Cs2NaYbI6 (Fm-3m)

Cs2NaYbI6 was modelled from Cs2NaYbCl6 (Fm-3m) by replacing Cl by I.

How was it computed?
The geometry is from HSE06 (VASP, 520 eV cutoff) under symmetry constraints. Values from r2SCAN (VASP) and the machine-learned potential SevenNet-0 follow a separate relaxation.

Computing times, on virtual CPUs of a shared Intel Xeon server
Method | k-points | One run
HSE06 (VASP) | 3×3×3 | 5.6 min on 16 CPUs
r2SCAN (VASP) | 4×4×4 | 5.8 min on 2 CPUs
mBEEF (VASP) | 4×4×4 | 4 min on 4 CPUs
r2SCAN+rVV10 (VASP) | 4×4×4 | 7.1 min on 16 CPUs
DSH (VASP) | 2×2×2 | 5.9 min on 2 CPUs
HSE06+BSE (VASP) | 3×3×3 | 16 min on 16 CPUs
SevenNet-0 | n/a | under 1 s on 1 CPU
One run is the wall time to compute the 10-atom cell from scratch, at fixed geometry with those k-points, plus any analysis of its bands, orbitals and charges, which differs between methods. One run of DSH (VASP) leaves out the run for its permittivity. Semilocal runs correct the energies, forces and stresses of HSE06 (VASP) for a coarse k-mesh, and a single run's time leaves them out. The time of a method with +BSE in its name includes its semilocal bands and screening, but not the run whose gap it borrows.

A machine-learned potential finds that this structure, once disturbed, distorts and gains at least 6 meV per atom. Spin-orbit coupling is left out of the properties listed below, though the crystal holds I. The formation energy's elemental references include the I2 molecule. HSE06: The 4f electrons are frozen in the core as in Yb3+, so there are no 4f levels or moments. r2SCAN: The 4f electrons are frozen in the core as in Yb3+, so there are no 4f levels or moments. The HSE06 k-mesh is coarse, which can put its gap about 0.05 eV off.

What does the calculation predict?
Property | HSE06 | r2SCAN | SevenNet-0
Band gap (eV) | 4.44 | 3.83 | n/a
Formation energy (eV/atom) | n/a | −1.828 | −1.505
Volume per atom (Å³) | 45.88 | 45.10 | 48.52
Bulk modulus (GPa) | n/a | n/a | 10

In HSE06 the valence edge is mainly I p; the conduction edge is mainly Yb d. In ABINIT, PBEsol gives a band gap of 0.00 eV (while in VASP it gives 3.29 eV). The hybrid DSH in the program VASP disagrees on the band gap, giving 5.61 eV. Excitons were added by the Bethe-Salpeter equation (HSE06+BSE, in VASP), on PBEsol bands moved rigidly to the gap of HSE06. In tests, such excitons' binding energies lay up to 35% above those of published calculations. The ions are held still. In a polar crystal their screening weakens the real binding, at times severalfold if it is well under 1 eV. The equation's k-mesh and limited bands can put its refractive index 5% off, or 10% near the absorption edge. HSE06's gap is often 1 to 3 eV too narrow in a wide-gap crystal, and about 1 eV in a thin film, which puts the excitons too low by as much, and an index up to 15% too high. In HSE06+BSE, the lowest direct exciton's binding energy is 1.03 eV and the mean refractive index at 589 nm is 2.15. The binding energy counts from the smallest direct gap, and that exciton is dark or weak.

What is known of its stability?
At 0 K, PBEsol in the program VASP finds a vibration that is very soft or unstable.

Where are the atoms?
The crystal is cubic (Fm-3m). Its primitive cell in POSCAR format:
Cs2NaYbI6
1.0
0 6.1215 6.1215
6.1215 0 6.1215
6.1215 6.1215 0
Na I Cs Yb
1 6 2 1
Direct
0 0 0
0.7422 0.2578 0.2578
0.2578 0.7422 0.7422
0.2578 0.7422 0.2578
0.7422 0.2578 0.7422
0.2578 0.2578 0.7422
0.7422 0.7422 0.2578
0.25 0.25 0.25
0.75 0.75 0.75
0.5 0.5 0.5